Relaxed structures: AgNCO

One point defect at a time was put into AgNCO: C vacancy; C-on-N antisite; O vacancy. The perfect cell has 32 atoms. Its lattice was held, and the atoms relaxed.

AgNCO (P21/m), relaxed in r2SCAN+D3(BJ):
{"group": "P2_1/m", "cell": {"a": 3.667, "b": 5.837, "c": 5.771, "beta": 108.53}, "sites": [["Ag", "2a", 0, 0, 0], ["C", "2e", 0.1445, 0.25, 0.2889], ["N", "2e", 0.2519, 0.25, 0.5037], ["O", "2e", 0.3642, 0.25, 0.7285]]}

AgNCO (started in P21/m), relaxed in r2SCAN+D4:
{"group": "Cmcm", "cell": {"a": 3.75, "b": 10.859, "c": 5.812}, "sites": [["Ag", "4a", 0, 0, 0], ["C", "4c", 0, 0.1463, 0.25], ["N", "4c", 0, 0.2545, 0.25], ["O", "4c", 0, 0.3678, 0.25]]}

A neutral C vacancy in AgNCO (P21/m), 32-atom cell, spin-polarized, relaxed in r2SCAN+D3(BJ):
31
Lattice="-5.5009 5.4719 0 1.8336 5.4719 -5.8374 -1.8336 -5.4719 -5.8374" pbc="T T T"
O -3.918 2.54 -10.215
Ag -2.121 5.36 -8.8
Ag -5.397 5.742 -8.797
O -5.393 1.781 -7.352
N -5.376 3.003 -7.359
C -1.978 3.777 -7.388
C -5.352 4.18 -7.358
O -1.865 1.377 -7.269
N -1.925 2.604 -7.329
C -3.812 -1.695 -7.206
O -3.559 7.253 -7.241
N -3.542 8.475 -7.234
Ag -1.923 5.387 -5.97
Ag -3.955 -0.112 -5.794
Ag -7.23 0.27 -5.796
Ag -5.285 5.692 -5.816
C -1.767 -3.614 -4.378
N -1.767 -2.439 -4.378
O -1.779 -1.212 -4.378
C -3.876 1.479 -4.378
C 0.109 1.815 -4.378
N -3.749 2.647 -4.378
N 0.03 2.987 -4.378
O -3.624 3.867 -4.378
O -0.054 4.216 -4.378
N -1.726 6.839 -4.378
Ag -5.285 5.692 -2.94
Ag -1.923 5.387 -2.786
O -1.865 1.377 -1.487
N -1.925 2.604 -1.427
C -5.352 4.18 -1.398

A neutral C vacancy in AgNCO (P21/m), 32-atom cell, spin-polarized, relaxed in rVV10 (doubtful: it relaxed to a cell whose proportions differ from the given one's by over 8%):
31
Lattice="-5.5885 5.5214 0 1.8628 5.5214 -5.9522 -1.8628 -5.5214 -5.9522" pbc="T T T"
O -4.019 2.55 -10.416
Ag -2.143 5.412 -8.977
Ag -5.479 5.778 -8.971
Ag -3.802 -0.069 -8.794
O -5.481 1.798 -7.498
N -1.956 2.649 -7.477
N -5.463 3.037 -7.503
C -2.012 3.832 -7.54
C -5.44 4.225 -7.496
O -1.895 1.406 -7.41
O -3.618 7.32 -7.382
N -3.601 8.558 -7.377
C -3.875 -1.689 -7.341
Ag -1.939 5.452 -6.087
Ag -4.005 -0.109 -5.903
Ag -7.342 0.257 -5.91
Ag -5.385 5.737 -5.929
C -1.798 -3.674 -4.464
N -1.795 -2.488 -4.464
O -1.805 -1.245 -4.464
C -3.928 1.485 -4.464
C 0.102 1.812 -4.464
N -3.801 2.665 -4.464
N 0.023 2.995 -4.464
O -3.674 3.9 -4.464
O -0.062 4.241 -4.464
N -1.725 6.912 -4.464
Ag -5.385 5.737 -2.999
O -1.895 1.406 -1.519
N -1.956 2.649 -1.451
C -5.44 4.225 -1.433

A neutral C vacancy in AgNCO (P21/m), 32-atom cell, spin-polarized, relaxed in r2SCAN+D4:
31
Lattice="-5.6243 5.4296 0 1.8748 5.4296 -5.812 -1.8748 -5.4296 -5.812" pbc="T T T"
O -4.021 2.552 -10.171
Ag -2.182 5.327 -8.759
Ag -5.513 5.694 -8.752
Ag -3.807 -0.077 -8.598
O -5.51 1.721 -7.342
N -1.968 2.571 -7.291
N -5.492 2.944 -7.336
C -2.028 3.744 -7.347
C -5.468 4.12 -7.324
C -3.903 -1.686 -7.183
O -1.903 1.344 -7.232
O -3.636 7.15 -7.188
N -3.617 8.373 -7.194
Ag -1.932 5.353 -5.932
Ag -4.057 -0.103 -5.771
Ag -7.388 0.265 -5.778
Ag -5.427 5.642 -5.794
C -1.796 -3.578 -4.359
N -1.809 -2.402 -4.359
O -1.831 -1.176 -4.359
C -3.989 1.493 -4.359
C 0.108 1.81 -4.359
N -3.854 2.661 -4.359
N 0.038 2.983 -4.359
O -3.721 3.879 -4.359
O -0.038 4.213 -4.359
N -1.729 6.827 -4.359
Ag -5.427 5.642 -2.924
O -1.903 1.344 -1.486
N -1.968 2.571 -1.427
C -5.468 4.12 -1.394

A neutral C-on-N antisite in AgNCO (P21/m), 32-atom cell, spin-polarized, relaxed in r2SCAN+D3(BJ):
32
Lattice="-5.5009 5.4719 0 1.8336 5.4719 -5.8374 -1.8336 -5.4719 -5.8374" pbc="T T T"
Ag -0.125 0.11 -11.654
C -0.112 1.701 -10.215
C -3.76 2.645 -10.215
O -3.742 3.831 -10.215
Ag -0.125 0.11 -8.777
Ag -1.839 5.397 -8.755
O -3.713 7.078 -7.447
C -3.701 -1.664 -7.268
N -1.83 2.636 -7.251
C -1.868 3.808 -7.325
C -5.462 3.999 -7.339
N -3.672 8.299 -7.347
O -1.79 1.41 -7.178
N -5.506 2.828 -7.246
O -5.547 1.606 -7.146
Ag -1.937 5.415 -5.925
Ag -3.672 -0.075 -5.838
Ag -5.242 5.54 -5.841
N -1.836 -2.6 -4.378
O -1.736 -1.373 -4.378
C -3.7 1.482 -4.378
C 0.224 1.637 -4.378
N -3.69 2.657 -4.378
N 0.098 2.806 -4.378
O -3.67 3.884 -4.378
O -0.037 4.027 -4.378
C -1.93 6.825 -4.378
Ag -5.242 5.54 -2.915
Ag -1.937 5.415 -2.831
O -1.79 1.41 -1.578
N -1.83 2.636 -1.505
C -5.462 3.999 -1.417

A neutral C-on-N antisite in AgNCO (P21/m), 32-atom cell, spin-polarized, relaxed in rVV10 (doubtful: it relaxed to a cell whose proportions differ from the given one's by over 8%):
32
Lattice="-5.5885 5.5214 0 1.8628 5.5214 -5.9522 -1.8628 -5.5214 -5.9522" pbc="T T T"
Ag -0.113 0.103 -11.882
C -0.104 1.695 -10.416
C -3.817 2.643 -10.416
O -3.793 3.844 -10.416
Ag -0.113 0.103 -8.951
Ag -1.871 5.447 -8.929
O -3.775 7.152 -7.593
C -1.893 3.86 -7.468
C -5.548 4.051 -7.476
N -3.731 8.39 -7.495
C -3.756 -1.662 -7.412
N -1.855 2.677 -7.396
N -5.594 2.869 -7.386
O -1.814 1.435 -7.322
O -5.638 1.631 -7.287
Ag -3.733 -0.075 -5.951
Ag -1.969 5.476 -6.045
Ag -5.344 5.593 -5.953
N -1.865 -2.644 -4.464
O -1.772 -1.401 -4.464
C -3.76 1.481 -4.464
C 0.219 1.641 -4.464
N -3.75 2.666 -4.464
N 0.097 2.822 -4.464
O -3.73 3.909 -4.464
O -0.034 4.059 -4.464
C -1.964 6.867 -4.464
Ag -5.344 5.593 -2.975
Ag -1.969 5.476 -2.883
O -1.814 1.435 -1.606
N -1.855 2.677 -1.532
C -5.548 4.051 -1.452

A neutral C-on-N antisite in AgNCO (P21/m), 32-atom cell, spin-polarized, relaxed in r2SCAN+D4:
32
Lattice="-5.6243 5.4296 0 1.8748 5.4296 -5.812 -1.8748 -5.4296 -5.812" pbc="T T T"
C -0.127 1.676 -10.171
C -3.829 2.691 -10.171
O -3.808 3.878 -10.171
Ag -0.152 0.083 -8.731
Ag -1.842 5.378 -8.716
O -3.804 6.953 -7.421
C -1.9 3.787 -7.284
C -5.602 3.918 -7.302
N -3.766 8.176 -7.322
C -3.775 -1.642 -7.246
N -1.862 2.615 -7.216
N -5.641 2.746 -7.208
O -1.821 1.388 -7.148
O -5.678 1.523 -7.109
Ag -1.975 5.401 -5.889
Ag -3.717 -0.051 -5.814
Ag -5.384 5.476 -5.82
Ag 1.723 5.512 -5.799
N -1.89 -2.583 -4.359
O -1.785 -1.356 -4.359
C -3.753 1.513 -4.359
C 0.223 1.62 -4.359
N -3.757 2.687 -4.359
N 0.09 2.789 -4.359
O -3.752 3.916 -4.359
O -0.046 4.01 -4.359
C -1.963 6.829 -4.359
Ag -5.384 5.476 -2.898
Ag -1.975 5.401 -2.829
O -1.821 1.388 -1.57
N -1.862 2.615 -1.502
C -5.602 3.918 -1.416

A neutral O vacancy in AgNCO (P21/m), 32-atom cell, relaxed in r2SCAN+D3(BJ):
31
Lattice="-5.5009 5.4719 0 1.8336 5.4719 -5.8374 -1.8336 -5.4719 -5.8374" pbc="T T T"
N -3.49 2.809 -10.397
Ag -5.174 5.54 -8.929
Ag -3.728 0.206 -8.609
Ag -1.732 5.462 -8.481
C -5.348 4.021 -7.454
C -3.854 -1.523 -7.361
N -5.391 2.847 -7.397
O -1.876 1.426 -7.307
O -5.422 1.623 -7.338
N -3.583 8.309 -7.271
N -1.838 2.65 -7.211
O -3.539 7.088 -7.208
C -1.795 3.821 -7.118
Ag -1.852 -5.296 -5.952
Ag -0.007 0.098 -5.959
Ag -1.934 5.312 -5.542
Ag -4.554 -0.681 -5.174
O -3.826 3.632 -4.55
N -1.802 -2.602 -4.464
O -1.889 -1.38 -4.493
N -3.841 2.407 -4.468
C -1.744 -3.776 -4.44
C -3.87 1.233 -4.39
C 0.062 1.626 -4.442
N 0.095 2.802 -4.409
O 0.126 4.027 -4.374
C -1.786 7.14 -4.352
Ag -5.387 5.466 -3.062
N -1.931 2.775 -1.507
C -5.456 4.012 -1.492
O -1.861 1.542 -1.44

A neutral O vacancy in AgNCO (P21/m), 32-atom cell, relaxed in rVV10 (doubtful: it relaxed to a cell whose proportions differ from the given one's by over 8%):
31
Lattice="-5.5885 5.5214 0 1.8628 5.5214 -5.9522 -1.8628 -5.5214 -5.9522" pbc="T T T"
N -3.517 2.828 -10.596
Ag -5.332 5.589 -9.092
Ag -3.788 0.212 -8.773
Ag -1.756 5.524 -8.639
C -5.457 4.065 -7.596
C -3.921 -1.515 -7.495
O -5.499 1.641 -7.479
N -5.485 2.881 -7.541
O -1.927 1.455 -7.432
N -3.644 8.393 -7.419
N -1.876 2.696 -7.34
C -1.818 3.878 -7.252
O -3.599 7.157 -7.341
Ag -1.843 -5.354 -6.076
Ag -0.01 0.097 -6.079
Ag -1.924 5.363 -5.645
Ag -4.589 -0.694 -5.282
O -3.88 3.661 -4.667
N -1.835 -2.653 -4.564
O -1.93 -1.416 -4.605
N -3.891 2.422 -4.56
C -1.772 -3.836 -4.529
C -3.915 1.239 -4.458
C 0.049 1.621 -4.534
N 0.092 2.806 -4.499
O 0.132 4.047 -4.462
C -1.793 7.201 -4.426
Ag -5.525 5.513 -3.126
O -1.87 1.573 -1.476
N -1.953 2.823 -1.54
C -5.553 4.056 -1.539

A neutral O vacancy in AgNCO (P21/m), 32-atom cell, relaxed in r2SCAN+D4:
31
Lattice="-5.6243 5.4296 0 1.8748 5.4296 -5.812 -1.8748 -5.4296 -5.812" pbc="T T T"
N -3.572 2.797 -10.343
Ag -5.275 5.512 -8.887
Ag -3.802 0.193 -8.552
Ag -1.769 5.415 -8.456
N -5.51 2.805 -7.376
C -5.461 3.979 -7.426
C -3.951 -1.541 -7.314
O -1.921 1.375 -7.278
O -5.546 1.58 -7.326
N -1.883 2.6 -7.183
O -3.611 7 -7.169
N -3.651 8.221 -7.235
C -1.838 3.772 -7.092
Ag -1.894 -5.252 -5.925
Ag -0.024 0.103 -5.938
Ag -1.979 5.263 -5.517
Ag -4.675 -0.66 -5.163
O -1.928 -1.326 -4.466
O -3.909 3.649 -4.529
C -1.771 -3.722 -4.426
N -1.839 -2.548 -4.445
C -3.981 1.249 -4.373
C 0.067 1.637 -4.426
N -3.939 2.423 -4.448
N 0.1 2.813 -4.395
O 0.128 4.039 -4.363
C -1.825 7.085 -4.322
Ag -5.483 5.431 -3.047
N -1.984 2.715 -1.49
C -5.563 3.967 -1.485
O -1.912 1.481 -1.427
